Computed properties of HfNbC2 (I41/amd)

HfNbC2 was derived from HfZrC2 (I41/amd; itself made from HfC by substitution) by replacing Zr by Nb.

Method
We optimised the atoms and lattice with plane-wave PBEsol, keeping the symmetry. For comparison we relaxed it with the machine-learned potential PET-OMAD-S and r2SCAN.

Computing times, on virtual CPUs of a shared Intel Xeon (Granite Rapids) server
Method | k-points | One run
PBEsol | 10×10×10 | 78 s on 1 CPU
r2SCAN | 10×10×10 | 2.9 min on 1 CPU
PET-OMAD-S | n/a | 1 s on 1 CPU
One run is the wall time to compute the 8-atom cell from scratch, at fixed geometry with those k-points, plus any analysis of its bands, orbitals and charges, which differs between methods.

The formation energy's elemental references include diamond-cubic C. The resistivity is only the part that phonons cause in a perfect, ordered crystal, by the Boltzmann equation with harmonic phonons and no thermal expansion. In tests, half of 39 compounds measured 1.2 to 2 times PBEsol's, in part from their defects. A third measured more, carbides often several times as much, and a few somewhat less. Spin-orbit coupling is left out, and can matter with Hf: in tests with Ta, W, Re, Ir and Pt, leaving it out put the resistivity 4 to 36% low. The mean over directions is the inverse of the mean conductivity, and is near a polycrystal's value.

Structure
The crystal is tetragonal, I41/amd (No. 141, origin choice 1), with a = 4.520 Å, c = 9.057 Å. Its sites are C 8e (0, 0, 0.251); Nb 4b (0, 0, 1/2); Hf 4a (0, 0, 0).

Properties
Property | Method and value
Formation energy (eV/atom) | PBEsol gives −0.834, PET-OMAD-S gives −0.855, r2SCAN gives −0.932
Volume per atom (Å³) | PBEsol gives 11.57, PET-OMAD-S gives 11.56, r2SCAN gives 11.82
Resistivity from phonons at 300 K (mean over directions), in μΩ cm | PBEsol gives 21.3
Bulk modulus (GPa) | PBEsol gives 286, PET-OMAD-S gives 253, r2SCAN gives 280

It has no band gap in PBEsol, and the states at the Fermi level are mainly Nb d and C p.

Stability
At 0 K, PBEsol finds no imaginary vibration in a supercell of 216 atoms.